Relaxed structures: ScAlTa2O8

In ScAlTa2O8, every Sc atom was replaced by La or Lu. Each began in the structure of ScAlTa2O8, and the atoms and the lattice relaxed within its symmetry.

ScAlTa2O8 (Cmmm), relaxed in MS1 (VASP):
{"group": "Cmmm", "cell": {"a": 6.49, "b": 6.749, "c": 6.139}, "sites": [["Al", "2c", 0, 0.5, 0.5], ["O", "4i", 0, 0.1867, 0], ["O", "4j", 0, 0.197, 0.5], ["O", "8o", 0.1979, 0.5, 0.2725], ["Sc", "2b", 0, 0.5, 0], ["Ta", "4k", 0, 0, 0.2557]]}

ScAlTa2O8 (Cmmm), relaxed in WC (SIESTA):
{"group": "Cmmm", "cell": {"a": 6.472, "b": 6.684, "c": 6.126}, "sites": [["Al", "2c", 0, 0.5, 0.5], ["O", "4i", 0, 0.1881, 0], ["O", "4j", 0, 0.1976, 0.5], ["O", "8o", 0.1978, 0.5, 0.2696], ["Sc", "2b", 0, 0.5, 0], ["Ta", "4k", 0, 0, 0.255]]}

LaAlTa2O8 (Cmmm), unstable to distortion according to a learned potential, relaxed in MS1 (VASP):
{"group": "Cmmm", "cell": {"a": 6.549, "b": 7.175, "c": 6.4}, "sites": [["Al", "2c", 0, 0.5, 0.5], ["La", "2b", 0, 0.5, 0], ["O", "4i", 0, 0.1672, 0], ["O", "4j", 0, 0.1872, 0.5], ["O", "8o", 0.2038, 0.5, 0.2972], ["Ta", "4k", 0, 0, 0.2642]]}

LaAlTa2O8 (Cmmm), unstable to distortion according to a learned potential, relaxed in WC (SIESTA):
{"group": "Cmmm", "cell": {"a": 6.554, "b": 7.092, "c": 6.4}, "sites": [["Al", "2c", 0, 0.5, 0.5], ["La", "2b", 0, 0.5, 0], ["O", "4i", 0, 0.1676, 0], ["O", "4j", 0, 0.1891, 0.5], ["O", "8o", 0.2051, 0.5, 0.2964], ["Ta", "4k", 0, 0, 0.2641]]}

LuAlTa2O8 (Cmmm), relaxed in MS1 (VASP):
{"group": "Cmmm", "cell": {"a": 6.529, "b": 6.875, "c": 6.222}, "sites": [["Al", "2c", 0, 0.5, 0.5], ["Lu", "2b", 0, 0.5, 0], ["O", "4i", 0, 0.1804, 0], ["O", "4j", 0, 0.1945, 0.5], ["O", "8o", 0.2007, 0.5, 0.2814], ["Ta", "4k", 0, 0, 0.2586]]}

LuAlTa2O8 (Cmmm), relaxed in WC (SIESTA):
{"group": "Cmmm", "cell": {"a": 6.517, "b": 6.811, "c": 6.216}, "sites": [["Al", "2c", 0, 0.5, 0.5], ["Lu", "2b", 0, 0.5, 0], ["O", "4i", 0, 0.1809, 0], ["O", "4j", 0, 0.1952, 0.5], ["O", "8o", 0.2011, 0.5, 0.2799], ["Ta", "4k", 0, 0, 0.2583]]}

LuAlTa2O8 (Cmmm), held on the lattice of ScAlTa2O8, relaxed in MS1 (VASP):
{"group": "Cmmm", "cell": {"a": 6.49, "b": 6.749, "c": 6.139}, "sites": [["Al", "2c", 0, 0.5, 0.5], ["Lu", "2b", 0, 0.5, 0], ["O", "4i", 0, 0.1821, 0], ["O", "4j", 0, 0.1989, 0.5], ["O", "8o", 0.2011, 0.5, 0.2811], ["Ta", "4k", 0, 0, 0.2583]]}

LuAlTa2O8 (Cmmm), held on the lattice of ScAlTa2O8, relaxed in WC (SIESTA):
{"group": "Cmmm", "cell": {"a": 6.472, "b": 6.684, "c": 6.125}, "sites": [["Al", "2c", 0, 0.5, 0.5], ["Lu", "2b", 0, 0.5, 0], ["O", "4i", 0, 0.1826, 0], ["O", "4j", 0, 0.1994, 0.5], ["O", "8o", 0.2014, 0.5, 0.2799], ["Ta", "4k", 0, 0, 0.2581]]}
